Relaxed structures: Ga4TeSeS2

Biaxial strain was applied to Ga4TeSeS2 in the (0001) plane. Positive strain is tensile. Indices refer to the conventional cell of the ordered crystal (P3m1). The atoms and the rest of the lattice relaxed, so that the only stress is the imposed one.

Ga4TeSeS2 (P3m1), relaxed in PBE+D3(BJ) (GPAW):
{"group": "P3m1", "cell": {"a": 3.777, "c": 15.729}, "sites": [["Ga", "1a", 0, 0, 0.4372], ["Ga", "1a", 0, 0, 0.5926], ["Ga", "1b", "1/3", "2/3", 0.0668], ["Ga", "1b", "1/3", "2/3", 0.9107], ["S", "1a", 0, 0, 0.8465], ["S", "1c", "2/3", "1/3", 0.6572], ["Se", "1a", 0, 0, 0.1423], ["Te", "1c", "2/3", "1/3", 0.3467]]}

Ga4TeSeS2 (P3m1), -1.2% biaxial strain in the (0001) plane, relaxed in PBE+D3(BJ) (GPAW):
{"group": "P3m1", "cell": {"a": 3.731, "c": 15.855}, "sites": [["Ga", "1a", 0, 0, 0.4376], ["Ga", "1a", 0, 0, 0.5918], ["Ga", "1b", "1/3", "2/3", 0.0663], ["Ga", "1b", "1/3", "2/3", 0.9115], ["S", "1a", 0, 0, 0.8464], ["S", "1c", "2/3", "1/3", 0.6573], ["Se", "1a", 0, 0, 0.1426], ["Te", "1c", "2/3", "1/3", 0.3465]]}

Ga4TeSeS2 (P3m1), -2.4% biaxial strain in the (0001) plane, relaxed in PBE+D3(BJ) (GPAW):
{"group": "P3m1", "cell": {"a": 3.686, "c": 15.975}, "sites": [["Ga", "1a", 0, 0, 0.4381], ["Ga", "1a", 0, 0, 0.5909], ["Ga", "1b", "1/3", "2/3", 0.0659], ["Ga", "1b", "1/3", "2/3", 0.9123], ["S", "1a", 0, 0, 0.8462], ["S", "1c", "2/3", "1/3", 0.6574], ["Se", "1a", 0, 0, 0.143], ["Te", "1c", "2/3", "1/3", 0.3462]]}

Ga4TeSeS2 (P3m1), -3.6% biaxial strain in the (0001) plane, relaxed in PBE+D3(BJ) (GPAW):
{"group": "P3m1", "cell": {"a": 3.641, "c": 16.089}, "sites": [["Ga", "1a", 0, 0, 0.4385], ["Ga", "1a", 0, 0, 0.5902], ["Ga", "1b", "1/3", "2/3", 0.0655], ["Ga", "1b", "1/3", "2/3", 0.9131], ["S", "1a", 0, 0, 0.8459], ["S", "1c", "2/3", "1/3", 0.6576], ["Se", "1a", 0, 0, 0.1434], ["Te", "1c", "2/3", "1/3", 0.3458]]}

Ga4TeSeS2 (P3m1), -3.6% biaxial strain in the (0001) plane, other dimensions held, relaxed in PBE+D3(BJ) (GPAW):
{"group": "P3m1", "cell": {"a": 3.641, "c": 15.73}, "sites": [["Ga", "1a", 0, 0, 0.4377], ["Ga", "1a", 0, 0, 0.5921], ["Ga", "1b", "1/3", "2/3", 0.0664], ["Ga", "1b", "1/3", "2/3", 0.9112], ["S", "1a", 0, 0, 0.8431], ["S", "1c", "2/3", "1/3", 0.6606], ["Se", "1a", 0, 0, 0.1457], ["Te", "1c", "2/3", "1/3", 0.3433]]}
